Relaxed structures: Ti4CN3

Films of Ti4CN3 were cut with (010) or (110) faces. Each has the bulk's composition, and bare surfaces. Indices refer to the conventional cell of the ordered crystal (P2/c). On the cubic axes of the simpler crystal in which C and N aren't told apart, (010) is of the type {110} and (110) is of the type {210}. The in-plane lattice was held at the bulk's, and all atoms relaxed.

Ti4CN3 (P2/c), relaxed in PBEsol:
{"group": "P2/c", "cell": {"a": 5.178, "b": 5.977, "c": 5.174, "beta": 109.49}, "sites": [["C", "2e", 0, 0.1257, 0.25], ["N", "2e", 0, 0.3764, 0.75], ["N", "2f", 0.5, 0.1264, 0.75], ["N", "2f", 0.5, 0.3761, 0.25], ["Ti", "4g", 0.2463, 0.1236, 0.0012], ["Ti", "4g", 0.2506, 0.3728, 0.4953]]}

The (010) surface of Ti4CN3 (P2/c), 12.0 Å film, relaxed in r2SCAN:
32
Lattice="5.2123 -0.0022 0 -1.7424 4.9177 0 0 0 23.4769" pbc="T T F"
N 3.909 -0.002 6.537
N 0.432 2.458 6.533
Ti 2.173 1.257 6.64
Ti 3.903 3.658 6.64
C 1.303 -0.001 7.931
Ti 4.783 1.205 7.902
Ti 1.293 3.71 7.902
N 3.038 2.457 7.95
C 3.909 -0.002 9.498
Ti 2.178 1.206 9.487
N 0.432 2.458 9.524
Ti -1.315 3.711 9.487
N 1.303 -0.001 11.01
Ti 4.748 1.233 10.965
N 3.038 2.457 11.004
Ti 1.328 3.681 10.965
N 3.909 -0.002 12.467
Ti 2.142 1.234 12.512
N 0.432 2.458 12.473
Ti -1.278 3.683 12.512
C 1.303 -0.001 13.979
Ti -0.428 1.207 13.99
N 3.038 2.457 13.953
Ti 1.292 3.71 13.99
C 3.909 -0.002 15.546
N 0.432 2.458 15.527
Ti 2.177 1.206 15.574
Ti -1.313 3.711 15.574
Ti -0.433 1.258 16.837
Ti 1.297 3.659 16.837
N 1.303 -0.001 16.94
N 3.038 2.457 16.944

The (010) surface of Ti4CN3 (P2/c), 12.0 Å film, relaxed in PBEsol:
32
Lattice="5.1744 0 0 -1.7276 4.8814 0 0 0 23.4769" pbc="T T F"
N 3.881 0 6.559
N 0.43 2.441 6.555
Ti 2.163 1.244 6.67
Ti 3.871 3.637 6.67
Ti -0.427 1.207 7.94
Ti 1.287 3.675 7.94
C 1.294 0 7.963
N 3.017 2.441 7.98
C 3.881 0 9.51
Ti 2.16 1.206 9.504
N 0.43 2.441 9.53
Ti -1.3 3.676 9.504
N 1.294 0 11.01
Ti 4.723 1.223 10.975
N 3.017 2.441 11.009
Ti 1.311 3.659 10.975
N 3.881 0 12.467
Ti 2.135 1.223 12.502
N 0.43 2.441 12.468
Ti -1.276 3.659 12.502
N 3.017 2.441 13.947
C 1.294 0 13.967
Ti 4.747 1.206 13.973
Ti 1.287 3.676 13.973
C 3.881 0 15.514
Ti 2.16 1.207 15.537
N 0.43 2.441 15.497
Ti -1.3 3.675 15.537
Ti -0.424 1.244 16.807
Ti 1.284 3.637 16.807
N 1.294 0 16.918
N 3.017 2.441 16.922

The (110) surface of Ti4CN3 (P2/c), 7.6 Å film, relaxed in r2SCAN:
32
Lattice="5.2123 -0.0014 0 -1.7424 7.7714 0 0 0 19.6288" pbc="T T F"
N 4.007 2.826 6.516
N 0.51 6.817 6.507
Ti -0.345 4.815 6.605
Ti 3.159 0.916 6.698
C 1.253 4.096 7.408
N 4.731 0.223 7.471
Ti 0.337 2.201 7.59
Ti 2.063 6.061 7.577
N 2.173 1.354 8.331
Ti 2.952 3.369 8.288
C 3.888 5.255 8.293
Ti -0.552 7.2 8.287
Ti 3.854 0.614 9.418
N -0.432 2.523 9.361
Ti 0.347 4.502 9.381
N 1.295 6.416 9.356
Ti 1.391 1.712 10.248
Ti 3.097 5.599 10.21
N 2.17 3.692 10.268
N -1.298 7.57 10.273
C 3.063 0.958 11.336
Ti 3.999 2.844 11.34
N -0.434 4.86 11.298
Ti 0.548 6.786 11.342
Ti 1.401 4.013 12.039
Ti 4.888 0.152 12.052
C 0.486 2.118 12.221
N 2.22 5.99 12.158
Ti 3.792 5.297 12.931
Ti 2.083 1.399 13.024
N 2.944 3.387 13.113
N -0.514 7.169 13.122

The (110) surface of Ti4CN3 (P2/c), 7.6 Å film, relaxed in PBEsol:
32
Lattice="5.1744 0 0 -1.7276 7.7174 0 0 0 19.6288" pbc="T T F"
N 3.975 2.817 6.53
N 0.503 6.763 6.524
Ti -0.347 4.782 6.625
Ti 3.132 0.917 6.712
C 1.252 4.067 7.42
N 4.703 0.218 7.474
Ti 0.342 2.177 7.601
Ti 2.054 6.022 7.587
N 2.162 1.346 8.347
Ti 2.94 3.334 8.316
C 3.864 5.217 8.312
Ti -0.533 7.156 8.313
Ti 3.835 0.606 9.41
N -0.43 2.505 9.365
Ti 0.358 4.467 9.385
N 1.286 6.373 9.357
Ti 1.37 1.705 10.244
Ti 3.067 5.566 10.219
N 2.158 3.667 10.264
N -1.286 7.516 10.272
C 3.038 0.955 11.317
Ti 3.962 2.838 11.313
N -0.434 4.826 11.281
Ti 0.533 6.734 11.315
Ti 4.848 0.15 12.042
Ti 1.386 3.995 12.028
C 0.476 2.105 12.209
N 2.199 5.954 12.155
Ti 3.77 5.255 12.917
Ti 2.075 1.39 13.004
N 2.927 3.355 13.098
N -0.503 7.126 13.105
